Relaxed structures: AuCuCl2

In AuCuCl2, every Cl atom was replaced by Br or I. Each began in the structure of AuCuCl2, and the atoms and the lattice relaxed within its symmetry.

AuCuBr2 (P3m1), unstable to distortion according to a learned potential, relaxed in PBE (GPAW):
{"group": "P3m1", "cell": {"a": 4.114, "c": 7.312}, "sites": [["Au", "1c", "2/3", "1/3", 0.3441], ["Br", "1a", 0, 0, 0.5424], ["Br", "1c", "2/3", "1/3", 0.9913], ["Cu", "1a", 0, 0, 0.8721]]}

AuCuBr2 (P3m1), held on the lattice of AuCuCl2, relaxed in PBE (GPAW):
{"group": "P3m1", "cell": {"a": 3.762, "c": 7.341}, "sites": [["Au", "1c", "2/3", "1/3", 0.334], ["Br", "1a", 0, 0, 0.5526], ["Br", "1c", "2/3", "1/3", 0.999], ["Cu", "1a", 0, 0, 0.8645]]}
